Relaxed structures: Mn2GeI6

Sheets with different numbers of (0001) layers were taken from layered Mn2GeI6, stacked as in the bulk. Indices refer to the conventional cell of the ordered crystal (P-31m). Each sheet stands free in vacuum, and its atoms and in-plane lattice relaxed.

A sheet of Mn2GeI6 (P-31m), 1 layer, spin-polarized, not the ground state, relaxed in r2SCAN+rVV10:
9
Lattice="7.2127 0 0 -3.6063 6.2464 0 0 0 16.3861" pbc="T T F"
I 4.742 0 6.515
I 1.235 2.139 6.515
I -2.371 4.107 6.515
Ge 0 0 8.193
Mn 3.606 2.082 8.193
Mn 0 4.164 8.193
I 2.47 0 9.872
I -1.235 2.139 9.872
I 2.371 4.107 9.872

A sheet of Mn2GeI6 (P-31m), 1 layer, spin-polarized, not the ground state, relaxed in rVV10:
9
Lattice="7.2792 0 0 -3.6396 6.304 0 0 0 16.3861" pbc="T T F"
I 4.764 0 6.49
I 1.258 2.178 6.49
I -2.382 4.126 6.49
Ge 0 0 8.193
Mn 3.64 2.101 8.193
Mn 0 4.203 8.193
I 2.515 0 9.896
I -1.258 2.178 9.896
I 2.382 4.126 9.896

A sheet of Mn2GeI6 (P-31m), 2 layers, spin-polarized, not the ground state, relaxed in r2SCAN+rVV10:
18
Lattice="7.2097 0 0 -3.6048 6.2438 0 0 0 23.1497" pbc="T T F"
I 4.738 0 6.468
I 1.236 2.141 6.468
I -2.369 4.103 6.468
Ge 0 0 8.145
Mn 3.605 2.081 8.147
Mn 0 4.163 8.147
I 2.464 0 9.825
I -1.232 2.134 9.825
I 2.373 4.11 9.825
I 4.746 0 13.324
I 1.232 2.134 13.324
I -2.373 4.11 13.324
Ge 0 0 15.005
Mn 3.605 2.081 15.002
Mn 0 4.163 15.002
I 2.472 0 16.682
I -1.236 2.141 16.682
I 2.369 4.103 16.682

A sheet of Mn2GeI6 (P-31m), 2 layers, spin-polarized, not the ground state, relaxed in rVV10:
18
Lattice="7.2831 0 0 -3.6415 6.3073 0 0 0 23.1497" pbc="T T F"
I 4.761 0 6.48
I 1.261 2.184 6.48
I -2.381 4.123 6.48
Ge 0 0 8.175
Mn 3.642 2.102 8.183
Mn 0 4.205 8.183
I 2.507 0 9.882
I -1.253 2.171 9.882
I 2.388 4.137 9.882
I 4.776 0 13.268
I 1.253 2.171 13.268
I -2.388 4.137 13.268
Ge 0 0 14.974
Mn 3.642 2.102 14.967
Mn 0 4.205 14.967
I 2.522 0 16.67
I -1.261 2.184 16.67
I 2.381 4.123 16.67
